Relaxed structures: MgB4

Biaxial strain was applied to MgB4 in the (001) plane. Positive strain is tensile. The atoms and the rest of the lattice relaxed, so that the only stress is the imposed one.

MgB4 (Pnma), relaxed in MS-PBEl (VASP):
{"group": "Pnma", "cell": {"a": 5.464, "b": 4.398, "c": 7.484}, "sites": [["B", "4c", 0.0573, 0.25, 0.3537], ["B", "4c", 0.2236, 0.25, 0.1552], ["B", "8d", 0.1318, 0.0581, 0.5645], ["Mg", "4c", 0.051, 0.25, 0.8635]]}

MgB4 (Pnma), +1.2% biaxial strain in the (001) plane, relaxed in HSE06 (VASP):
{"group": "Pnma", "cell": {"a": 5.516, "b": 4.426, "c": 7.343}, "sites": [["B", "4c", 0.0508, 0.25, 0.3515], ["B", "4c", 0.2227, 0.25, 0.152], ["B", "8d", 0.1319, 0.0577, 0.5625], ["Mg", "4c", 0.0398, 0.25, 0.8622]]}

MgB4 (Pnma), +1.2% biaxial strain in the (001) plane, relaxed in PBEsol (VASP):
{"group": "Pnma", "cell": {"a": 5.504, "b": 4.434, "c": 7.35}, "sites": [["B", "4c", 0.0507, 0.25, 0.352], ["B", "4c", 0.2219, 0.25, 0.1525], ["B", "8d", 0.1325, 0.0577, 0.5624], ["Mg", "4c", 0.0412, 0.25, 0.862]]}

MgB4 (Pnma), +1.2% biaxial strain in the (001) plane, relaxed in r2SCAN (VASP):
{"group": "Pnma", "cell": {"a": 5.551, "b": 4.432, "c": 7.324}, "sites": [["B", "4c", 0.0487, 0.25, 0.3505], ["B", "4c", 0.2211, 0.25, 0.1503], ["B", "8d", 0.1324, 0.0579, 0.5621], ["Mg", "4c", 0.0346, 0.25, 0.8613]]}

MgB4 (Pnma), +1.2% biaxial strain in the (001) plane, relaxed in MS-PBEl (VASP):
{"group": "Pnma", "cell": {"a": 5.529, "b": 4.45, "c": 7.422}, "sites": [["B", "4c", 0.0542, 0.25, 0.3522], ["B", "4c", 0.2238, 0.25, 0.1537], ["B", "8d", 0.1313, 0.058, 0.5639], ["Mg", "4c", 0.0439, 0.25, 0.8636]]}

MgB4 (Pnma), +2.4% biaxial strain in the (001) plane, relaxed in HSE06 (VASP):
{"group": "Pnma", "cell": {"a": 5.581, "b": 4.478, "c": 7.282}, "sites": [["B", "4c", 0.0482, 0.25, 0.35], ["B", "4c", 0.223, 0.25, 0.1506], ["B", "8d", 0.1312, 0.0575, 0.5619], ["Mg", "4c", 0.0328, 0.25, 0.8624]]}

MgB4 (Pnma), +2.4% biaxial strain in the (001) plane, relaxed in PBEsol (VASP):
{"group": "Pnma", "cell": {"a": 5.57, "b": 4.486, "c": 7.286}, "sites": [["B", "4c", 0.048, 0.25, 0.3506], ["B", "4c", 0.2223, 0.25, 0.151], ["B", "8d", 0.1318, 0.0575, 0.5619], ["Mg", "4c", 0.0342, 0.25, 0.8622]]}

MgB4 (Pnma), +2.4% biaxial strain in the (001) plane, relaxed in r2SCAN (VASP):
{"group": "Pnma", "cell": {"a": 5.617, "b": 4.484, "c": 7.265}, "sites": [["B", "4c", 0.0461, 0.25, 0.3491], ["B", "4c", 0.2215, 0.25, 0.1488], ["B", "8d", 0.1316, 0.0577, 0.5616], ["Mg", "4c", 0.0277, 0.25, 0.8614]]}

MgB4 (Pnma), +2.4% biaxial strain in the (001) plane, relaxed in MS-PBEl (VASP):
{"group": "Pnma", "cell": {"a": 5.595, "b": 4.503, "c": 7.36}, "sites": [["B", "4c", 0.0514, 0.25, 0.3507], ["B", "4c", 0.2241, 0.25, 0.1523], ["B", "8d", 0.1306, 0.0577, 0.5633], ["Mg", "4c", 0.0369, 0.25, 0.8637]]}

MgB4 (Pnma), +3.6% biaxial strain in the (001) plane, relaxed in HSE06 (VASP):
{"group": "Pnma", "cell": {"a": 5.646, "b": 4.531, "c": 7.222}, "sites": [["B", "4c", 0.0459, 0.25, 0.3487], ["B", "4c", 0.2236, 0.25, 0.1493], ["B", "8d", 0.1304, 0.0572, 0.5615], ["Mg", "4c", 0.026, 0.25, 0.8626]]}

MgB4 (Pnma), +3.6% biaxial strain in the (001) plane, relaxed in PBEsol (VASP):
{"group": "Pnma", "cell": {"a": 5.635, "b": 4.539, "c": 7.224}, "sites": [["B", "4c", 0.0455, 0.25, 0.3491], ["B", "4c", 0.2227, 0.25, 0.1496], ["B", "8d", 0.131, 0.0572, 0.5614], ["Mg", "4c", 0.0272, 0.25, 0.8624]]}

MgB4 (Pnma), +3.6% biaxial strain in the (001) plane, relaxed in r2SCAN (VASP):
{"group": "Pnma", "cell": {"a": 5.682, "b": 4.537, "c": 7.205}, "sites": [["B", "4c", 0.044, 0.25, 0.3477], ["B", "4c", 0.2221, 0.25, 0.1474], ["B", "8d", 0.1306, 0.0574, 0.5612], ["Mg", "4c", 0.0206, 0.25, 0.8616]]}

MgB4 (Pnma), +3.6% biaxial strain in the (001) plane, relaxed in MS-PBEl (VASP):
{"group": "Pnma", "cell": {"a": 5.661, "b": 4.556, "c": 7.3}, "sites": [["B", "4c", 0.049, 0.25, 0.3493], ["B", "4c", 0.2246, 0.25, 0.1509], ["B", "8d", 0.1299, 0.0574, 0.5627], ["Mg", "4c", 0.0298, 0.25, 0.8639]]}

MgB4 (Pnma), +3.6% biaxial strain in the (001) plane, other dimensions held, relaxed in HSE06 (VASP):
{"group": "Pnma", "cell": {"a": 5.646, "b": 4.531, "c": 7.406}, "sites": [["B", "4c", 0.0508, 0.25, 0.3514], ["B", "4c", 0.2262, 0.25, 0.1523], ["B", "8d", 0.1288, 0.0576, 0.5633], ["Mg", "4c", 0.0332, 0.25, 0.8637]]}

MgB4 (Pnma), +3.6% biaxial strain in the (001) plane, other dimensions held, relaxed in PBEsol (VASP):
{"group": "Pnma", "cell": {"a": 5.635, "b": 4.539, "c": 7.415}, "sites": [["B", "4c", 0.0508, 0.25, 0.352], ["B", "4c", 0.2256, 0.25, 0.1529], ["B", "8d", 0.1293, 0.0576, 0.5634], ["Mg", "4c", 0.0346, 0.25, 0.8636]]}

MgB4 (Pnma), +3.6% biaxial strain in the (001) plane, other dimensions held, relaxed in r2SCAN (VASP):
{"group": "Pnma", "cell": {"a": 5.682, "b": 4.537, "c": 7.386}, "sites": [["B", "4c", 0.0484, 0.25, 0.3502], ["B", "4c", 0.2243, 0.25, 0.1503], ["B", "8d", 0.1293, 0.0578, 0.5629], ["Mg", "4c", 0.0275, 0.25, 0.8625]]}

MgB4 (Pnma), +3.6% biaxial strain in the (001) plane, other dimensions held, relaxed in MS-PBEl (VASP):
{"group": "Pnma", "cell": {"a": 5.661, "b": 4.556, "c": 7.485}, "sites": [["B", "4c", 0.0541, 0.25, 0.3519], ["B", "4c", 0.2273, 0.25, 0.154], ["B", "8d", 0.1282, 0.0578, 0.5646], ["Mg", "4c", 0.0375, 0.25, 0.8651]]}
